Relaxed structures: W2SSe2Te

Shear strain was applied to W2SSe2Te between [001] and [010]. The strain is the decrease of the right angle between them, in hundredths of a radian. Indices refer to the conventional cell of the ordered crystal (Cm). Only the atoms relaxed in the strained cells.

W2SSe2Te (Cm), relaxed in rev-vdW-DF2 (VASP):
{"group": "Cm", "cell": {"a": 13.507, "b": 3.329, "c": 5.757, "beta": 99.3}, "sites": [["S", "2a", 0.3793, 0.5, 0.2903], ["Se", "2a", 0.1221, 0, 0.3792], ["Se", "2a", 0.3698, 0, 0.7813], ["Te", "2a", 0.1356, 0.5, 0.8852], ["W", "2a", 0.4929, 0.5, 0.0055], ["W", "2a", 0.4942, 0, 0.4897]]}

W2SSe2Te (Cm), +1.2% shear strain between [001] and [010], relaxed in r2SCAN+D3(BJ) (VASP):
6
Lattice="0.02 3.3253 0 5.7532 0.0345 -0.0033 -1.0976 -1.6692 -6.6602" pbc="T T T"
W 1.742 0.006 -6.585
W -1.029 1.655 -6.567
S 0.856 1.668 -5.068
Se 3.693 0.025 -4.951
Te 4.805 1.693 -1.79
Se 1.915 0.011 -1.608

W2SSe2Te (Cm), +1.2% shear strain between [001] and [010], relaxed in rev-vdW-DF2 (VASP):
6
Lattice="0.02 3.3292 0 5.7572 0.0345 -0.0001 -1.1021 -1.6711 -6.6644" pbc="T T T"
W 1.74 0.006 -6.587
W -1.035 1.656 -6.569
S 0.853 1.67 -5.056
Se 3.69 0.026 -4.929
Te 4.81 1.696 -1.808
Se 1.917 0.011 -1.628

W2SSe2Te (Cm), +2.4% shear strain between [001] and [010], relaxed in r2SCAN+D3(BJ) (VASP):
6
Lattice="0.0399 3.3253 0 5.7532 0.069 -0.0033 -1.1076 -1.6758 -6.6602" pbc="T T T"
W 1.742 0.013 -6.585
W -1.019 1.646 -6.567
S 0.866 1.674 -5.068
Se 3.693 0.051 -4.951
Te 4.815 1.724 -1.79
Se 1.915 0.023 -1.608

W2SSe2Te (Cm), +2.4% shear strain between [001] and [010], relaxed in rev-vdW-DF2 (VASP):
6
Lattice="0.0399 3.3292 0 5.7572 0.0691 -0.0001 -1.1121 -1.6777 -6.6644" pbc="T T T"
W 1.74 0.012 -6.587
W -1.025 1.648 -6.569
S 0.863 1.676 -5.056
Se 3.69 0.051 -4.929
Te 4.82 1.727 -1.808
Se 1.916 0.023 -1.627

W2SSe2Te (Cm), +3.6% shear strain between [001] and [010], relaxed in r2SCAN+D3(BJ) (VASP):
6
Lattice="0.0599 3.3253 0 5.7532 0.1035 -0.0033 -1.1176 -1.6823 -6.6602" pbc="T T T"
W 1.742 0.019 -6.585
W -1.009 1.638 -6.567
S 0.876 1.68 -5.069
Se 3.693 0.076 -4.951
Te 4.825 1.755 -1.79
Se 1.915 0.034 -1.607

W2SSe2Te (Cm), +3.6% shear strain between [001] and [010], relaxed in rev-vdW-DF2 (VASP):
6
Lattice="0.0599 3.3292 0 5.7572 0.1036 -0.0001 -1.1221 -1.6843 -6.6644" pbc="T T T"
W 1.741 0.018 -6.587
W -1.015 1.64 -6.569
S 0.873 1.682 -5.056
Se 3.691 0.077 -4.929
Te 4.83 1.758 -1.808
Se 1.916 0.035 -1.627
